RhCo2 (P4/nmm)

The starting structure is a calculated one from the Alexandria database (agm003196950).

Method
The geometry is from PBEsol (our DFT code, 420 eV cutoff) under symmetry constraints. Single-point runs followed with the hybrid HSE06 (our DFT code) and r2SCAN (VASP). Values from the machine-learned potential SevenNet-l3i5 follow a separate relaxation.

Computing times, on virtual CPUs of a shared AMD EPYC server
Method | k-points | One run
PBEsol (our DFT code) | 16×16×4 | 71 s on 1 CPU
r2SCAN (VASP) | 16×16×4 | not given
HSE06 (our DFT code) | 15×15×4 | 67 s on 16 CPUs
SevenNet-l3i5 | n/a | under 1 s on 1 CPU
PBEsol+DMFT (w2dynamics) | 20×20×6 | not given
One run is the wall time to compute the 6-atom cell from scratch, at fixed geometry with those k-points, plus any analysis of its bands, orbitals and charges, which differs between methods. DMFT's k-points and times are for primitive cells, which can have fewer atoms, and one run covers its bands and all the iterations of its loop.

HSE06 tends to make a metal's bands too wide and its moments too large, so a GGA is often nearer to measurement. The density of states is a broadened average over interpolated bands, and can be 20% or more from the value at the Fermi level itself. Bulk RhCo2 was computed with parallel spins. At its relaxed geometry under PBEsol, the lower of two antiparallel starts ends within 15 meV per magnetic atom, so the true order is left open.

Properties
Property | Method and value
Formation energy (eV/atom) | PBEsol gives 0.068, SevenNet-l3i5 gives −0.027
Spin moment per atom (μB) | PBEsol gives 1.13, HSE06 gives 1.61, r2SCAN gives 1.48
Volume per atom (Å³) | PBEsol gives 11.56, SevenNet-l3i5 gives 11.85
Bulk modulus (GPa) | PBEsol gives 246, SevenNet-l3i5 gives 253
Density of states at E_F (states/eV per atom) | PBEsol gives 1.31, HSE06 gives 0.47, r2SCAN gives 1.09
Shear modulus (GPa) | PBEsol gives 124, SevenNet-l3i5 gives 104
Debye temperature from elasticity (K) | PBEsol gives 502, SevenNet-l3i5 gives 463
Highest phonon at Γ (cm⁻¹) | PBEsol gives 263, SevenNet-l3i5 gives 278

It has no band gap in PBEsol, and the states at the Fermi level are mainly Co d and Rh d. It has none in HSE06 either. Dynamical mean-field theory (PBEsol+DMFT in w2dynamics; U = 7.3 eV and J = 0.88 eV on Co d; U = 4.5 eV and J = 0.67 eV on Rh d) describes the paramagnet at 600 K. Such results depend on U and J. The paramagnet is a Fermi liquid. It has a mass enhancement of 2.3 and unscreened d moments of up to 0.9 μB.

Stability
At 0 K, PBEsol finds no imaginary vibration at the zone centre. In PBEsol it is unstable against its elements.

Structure
{"space_group": "P4/nmm (No. 129, origin choice 1)", "abc_angstrom": [2.586, 2.586, 10.371], "angles": [90, 90, 90], "sites": [["Co", "2c", 0.5, 0, 0.0779], ["Co", "2c", 0, 0.5, 0.2316], ["Rh", "2c", 0.5, 0, 0.4063]]}